Relaxed structures: IrSn4

Superlattices of IrSn4 and IrIn4 were built with (010) interfaces. Each has n planes of Sn and then n of In, and n was varied. Each stands free: its atoms and lattice relaxed, so the two kinds of layer share one in-plane lattice. The two pure crystals are given unstrained, in the same structure.

IrSn4 (Ccce), relaxed in PBEsol (GPAW):
{"group": "Ccce", "origin": 2, "cell": {"a": 6.312, "b": 11.459, "c": 6.254}, "sites": [["Ir", "4a", 0, 0.25, 0.25], ["Sn", "16i", 0.1738, 0.1226, 0.5765]]}

IrSn4 (Ccce), relaxed in mBEEF (VASP):
{"group": "Ccce", "origin": 2, "cell": {"a": 6.292, "b": 11.593, "c": 6.219}, "sites": [["Ir", "4a", 0, 0.25, 0.25], ["Sn", "16i", 0.1788, 0.1225, 0.571]]}

IrIn2Sn2 (P4/nbm), 2 + 2 superlattice, relaxed in r2SCAN (VASP):
{"group": "P4/nbm", "origin": 2, "cell": {"a": 6.303, "c": 12.06}, "sites": [["In", "8m", 0.0008, 0.5008, 0.3683], ["Ir", "2a", 0.25, 0.25, 0], ["Ir", "2d", 0.25, 0.75, 0.5], ["Sn", "8m", 0.0612, 0.5612, 0.1264]]}

IrIn4 (Fmmm), relaxed in r2SCAN (VASP):
{"group": "Fmmm", "cell": {"a": 6.322, "b": 6.344, "c": 12.23}, "sites": [["In", "16j", 0.25, 0.25, 0.1299], ["Ir", "4b", 0, 0, 0.5]]}

IrIn4 (Fmmm), relaxed in mBEEF (VASP):
{"group": "Fmmm", "cell": {"a": 6.296, "b": 6.331, "c": 12.131}, "sites": [["In", "16j", 0.25, 0.25, 0.1292], ["Ir", "4b", 0, 0, 0.5]]}
